Crystal record: SrZn2Ga (R-3m)

This crystal was derived from BaCu2Ga (R-3m) by replacing Ba by Sr, then replacing Cu by Zn.

Method
The geometry is from PBEsol (420 eV cutoff) under symmetry constraints. Values from the hybrid HSE06, the machine-learned potential PET-OMAD-S and r2SCAN follow a separate relaxation.

Computing times, on virtual CPUs of a shared AMD EPYC server
Method | k-points | One run
PBEsol | 10×10×7 | 48 s on 1 CPU
r2SCAN | 10×10×7 | 43 s on 1 CPU
HISS | 8×8×6 | 56 s on 4 CPUs
HSE06 | 8×8×6 | 49 s on 4 CPUs
PET-OMAD-S | n/a | under 1 s on 1 CPU
One run is the wall time to compute the 4-atom cell from scratch, at fixed geometry with those k-points, plus any analysis of its bands, orbitals and charges, which differs between methods.

HSE06 tends to make a metal's bands too wide and its moments too large, so a GGA is often nearer to measurement. The density of states is a broadened average over interpolated bands, and can be 20% or more from the value at the Fermi level itself.

Structure
The crystal is trigonal, R-3m (No. 166, hexagonal axes), with a = 4.311 Å, c = 16.459 Å. Its sites are Zn 6c (0, 0, 0.2039); Ga 3b (0, 0, 1/2); Sr 3a (0, 0, 0).

Properties
Property | Method and value
Formation energy (eV/atom) | PBEsol gives −0.236, HSE06 gives −0.231, PET-OMAD-S gives −0.244, r2SCAN gives −0.279
Volume per atom (Å³) | PBEsol gives 22.07, HSE06 gives 23.64, PET-OMAD-S gives 21.97, r2SCAN gives 22.68
Bulk modulus (GPa) | PBEsol gives 47, HSE06 gives 41, PET-OMAD-S gives 42, r2SCAN gives 47
Density of states at E_F (states/eV per atom) | PBEsol gives 0.52, HSE06 gives 0.44, r2SCAN gives 0.47
Shear modulus (GPa) | PBEsol gives 22, HSE06 gives 20, PET-OMAD-S gives 23, r2SCAN gives 23
Debye temperature from elasticity (K) | PBEsol gives 240, HSE06 gives 232, PET-OMAD-S gives 243, r2SCAN gives 247

It has no band gap in PBEsol, and the states at the Fermi level are mainly Sr d, Ga p and Zn p. It has none in HISS or HSE06 either.

Stability
At 0 K, PBEsol finds no imaginary vibration at the zone centre, though PET-OMAD-S finds a vibration that is very soft or unstable.